Relaxed structures: In5Al3P4As4

In In5Al3P4As4, one In atom in 10 (site 2 of 5) was replaced by Cd or Sn. All runs used one cell of 32 atoms, in which the atoms and the lattice relaxed.

In5Al3P4As4 (P1), relaxed in PBEsol:
32
Lattice="0.0001 -8.2286 0.0004 8.9543 -2.0573 -0.0131 0.4458 2.0567 10.701" pbc="T T T"
P 1.369 -6.172 0.171
P 1.369 -2.058 0.171
In 5.697 -8.231 1.241
In 5.697 -4.117 1.241
As 7.239 -6.174 1.551
As 7.239 -2.059 1.551
In 2.411 -6.173 2.545
In 2.411 -2.059 2.545
P 3.85 -8.23 2.979
P 3.85 -4.116 2.979
In 7.972 -6.172 4.043
In 7.971 -2.058 4.042
As 0.531 -6.172 4.356
As 0.531 -2.057 4.356
In 4.733 -4.115 5.389
In 4.733 0 5.389
P 6.175 -6.171 5.83
P 6.175 -2.057 5.83
In 1.269 -6.17 6.834
In 1.269 -2.056 6.834
As 2.801 -4.113 7.148
As 2.801 0.002 7.148
Al 7.019 -6.171 8.071
Al 7.019 -2.056 8.071
P 8.275 -8.228 8.477
P 8.275 -4.113 8.477
Al 3.691 -4.114 9.395
Al 3.691 0 9.394
As 5.049 -6.171 9.577
As 5.049 -2.057 9.577
Al 0.517 -6.173 10.586
Al 0.517 -2.058 10.586

Cd substituting for In (site 2 of 5) in In5Al3P4As4 (P1), 1 in 10, relaxed in PBEsol:
32
Lattice="-0.0001 -8.1145 0.0006 9.0308 -2.0285 -0.0213 0.4397 2.0279 10.7146" pbc="T T T"
P 1.378 -6.088 0.154
P 1.389 -2.028 0.162
In 5.725 -8.122 1.23
In 5.724 -4.054 1.24
As 7.311 -6.087 1.539
As 7.316 -2.032 1.563
In 2.404 -6.088 2.53
In 2.429 -2.029 2.538
P 3.892 -8.11 2.977
P 3.889 -4.065 2.98
In 8.041 -6.125 4.033
In 8.043 -1.989 4.051
As 0.609 -6.084 4.405
As 0.546 -2.03 4.354
In 4.776 -4.055 5.392
In 4.767 -0.003 5.396
P 6.247 -6.088 5.823
P 6.247 -2.026 5.831
In 1.281 -2.03 6.838
Cd 1.167 -6.082 6.918
As 2.835 -4.097 7.131
As 2.828 0.042 7.136
Al 7.068 -6.094 8.08
Al 7.07 -2.019 8.084
P 8.296 -8.114 8.521
P 8.352 -4.057 8.468
Al 3.689 -4.052 9.39
Al 3.704 -0.005 9.388
As 5.083 -6.077 9.577
As 5.091 -2.037 9.586
Al 0.494 -6.089 10.589
Al 0.51 -2.028 10.587

Sn substituting for In (site 2 of 5) in In5Al3P4As4 (P1), 1 in 10, relaxed in PBEsol:
32
Lattice="-0.0034 -8.2352 -0.004 8.961 -2.0551 -0.027 0.4318 2.0642 10.7289" pbc="T T T"
P 1.376 -6.175 0.173
P 1.365 -2.061 0.17
In 5.694 -8.237 1.231
In 5.709 -4.119 1.224
As 7.246 -6.186 1.54
As 7.252 -2.052 1.53
In 2.431 -6.167 2.541
In 2.415 -2.056 2.537
P 3.847 -8.234 2.97
P 3.861 -4.11 2.973
In 7.941 -6.155 4.043
In 7.945 -2.076 4.042
As 0.527 -2.062 4.35
As 0.51 -6.177 4.351
In 4.726 -8.216 5.371
In 4.736 -4.11 5.376
P 6.163 -6.166 5.845
P 6.158 -2.046 5.842
Sn 1.285 -6.175 6.841
In 1.182 -2.061 6.842
As 2.798 -4.079 7.168
As 2.793 -0.039 7.17
Al 7.01 -6.154 8.078
Al 7.008 -2.057 8.079
P 8.283 -8.224 8.484
P 8.251 -4.106 8.509
Al 3.69 -4.121 9.438
Al 3.676 0.013 9.441
As 5.045 -6.178 9.586
As 5.036 -2.047 9.578
Al 0.53 -6.168 10.623
Al 0.511 -2.054 10.62
